Relaxed structures: PbCdSeTe

Hydrostatic pressure was applied to PbCdSeTe. The atoms and the lattice relaxed at each pressure.

PbCdSeTe (Amm2), at 2 GPa, relaxed in PBEsol (VASP):
{"group": "Amm2", "cell": {"a": 5.815, "b": 6.066, "c": 6.222}, "sites": [["Cd", "2a", 0, 0, 0.3126], ["Pb", "2b", 0.5, 0, 0.7239], ["Se", "2a", 0, 0, 0.7476], ["Te", "2b", 0.5, 0, 0.2159]]}

PbCdSeTe (Amm2), at 4 GPa, relaxed in PBEsol (VASP):
{"group": "Amm2", "cell": {"a": 5.762, "b": 6.0, "c": 6.128}, "sites": [["Cd", "2a", 0, 0, 0.3098], ["Pb", "2b", 0.5, 0, 0.7215], ["Se", "2a", 0, 0, 0.7536], ["Te", "2b", 0.5, 0, 0.2151]]}

PbCdSeTe (Amm2), at 8 GPa, relaxed in PBEsol (VASP):
{"group": "Amm2", "cell": {"a": 5.672, "b": 5.896, "c": 5.988}, "sites": [["Cd", "2a", 0, 0, 0.3064], ["Pb", "2b", 0.5, 0, 0.7174], ["Se", "2a", 0, 0, 0.7632], ["Te", "2b", 0.5, 0, 0.213]]}
